Relaxed structures: SiGe2N4

In SiGe2N4, every N atom was replaced by P, As or Sb. Each began in the structure of SiGe2N4, and the atoms and the lattice relaxed within its symmetry.

SiGe2P4 (P21/m), unstable to distortion according to a learned potential, relaxed in PBEsol (VASP):
{"group": "P2_1/m", "cell": {"a": 9.758, "b": 3.762, "c": 9.773, "beta": 118.99}, "sites": [["Ge", "2e", 0.2139, 0.75, 0.8235], ["Ge", "2e", 0.3984, 0.25, 0.2217], ["P", "2e", 0.0421, 0.25, 0.3889], ["P", "2e", 0.3292, 0.75, 0.6636], ["P", "2e", 0.3597, 0.25, 0.9641], ["P", "2e", 0.3904, 0.75, 0.3617], ["Si", "2e", 0.1822, 0.75, 0.404]]}

SiGe2Sb4 (P21/m), unstable to distortion according to a learned potential, relaxed in PBEsol (VASP):
{"group": "P2_1/m", "cell": {"a": 10.844, "b": 4.079, "c": 11.037, "beta": 113.84}, "sites": [["Ge", "2e", 0.177, 0.75, 0.8356], ["Ge", "2e", 0.4024, 0.25, 0.2045], ["Sb", "2e", 0.0527, 0.25, 0.4104], ["Sb", "2e", 0.3245, 0.75, 0.686], ["Sb", "2e", 0.3634, 0.25, 0.9408], ["Sb", "2e", 0.4268, 0.75, 0.3732], ["Si", "2e", 0.2107, 0.75, 0.4248]]}
